Crystal record: LaCuGe2 (R-3m)

LaCuGe2 was derived from LaNiGe2 (R-3m) by replacing Ni by Cu.

How was it computed?
The geometry is from r2SCAN (500 eV cutoff) under symmetry constraints. Values from the hybrid HSE06 follow a separate relaxation.

Computing times, on virtual CPUs of a shared AMD EPYC server
Method | k-points | One run
r2SCAN | 11×11×11 | 39 s on 1 CPU
HSE06 | 9×9×9 | 31 s on 6 CPUs
One run is the wall time to compute the 4-atom cell from scratch, at fixed geometry with those k-points, plus any analysis of its bands, orbitals and charges, which differs between methods.

In a related crystal, the Drude plasma energy (mean over directions) still moved with a finer grid through the Fermi surface. The plasma energy is the unscreened one, from the bands' slopes on the Fermi surface, which was sampled on a fine grid of its own, and not on the k-mesh. It is not the plasmon's energy, which is shifted by transitions between bands. Among metals that have been measured, Drude fits to optical data mostly come within 10% of such values for simple and noble metals. They are up to about 40% lower for transition metals and their compounds, and lower still for strongly correlated ones. The mean over directions is a root mean square. The resistivity is only the part that phonons cause in a perfect, ordered crystal, by the Boltzmann equation with harmonic phonons and no thermal expansion. In tests, half of 74 compounds measured 1.1 to 2 times r2SCAN's value, or 1.2 to 2.1 times PBEsol's, in part from their defects. A quarter measured more, carbides often several times as much, and a few about a third less than was computed. The mean over directions is the inverse of the mean conductivity, and is near a polycrystal's value. HSE06 tends to make a metal's bands too wide and its moments too large, so a GGA is often nearer to measurement.

What does the calculation predict?
Formation energy (eV/atom): r2SCAN gives −0.512, HSE06 gives −0.526
Volume per atom (Å³): r2SCAN gives 20.28, HSE06 gives 20.33
Resistivity from phonons at 300 K (mean over directions), in μΩ cm: r2SCAN gives 49.5
Drude plasma energy (mean over directions), in eV: r2SCAN gives 2.88

It has no band gap in r2SCAN. It has none in HSE06 either. PBEsol in a DFT program disagrees on the resistivity from phonons at 300 K (mean over directions), giving 34.8 μΩ cm.

What is known of its stability?
At 0 K, r2SCAN finds no imaginary vibration in a supercell of 256 atoms, though HSE06 finds almost no stiffness against one strain.

Where are the atoms?
Trigonal, R-3m (No. 166, hexagonal axes), with a = 4.145 Å, c = 16.359 Å
Cu 3b (0, 0, 1/2)
Ge 6c (0, 0, 0.2158)
La 3a (0, 0, 0)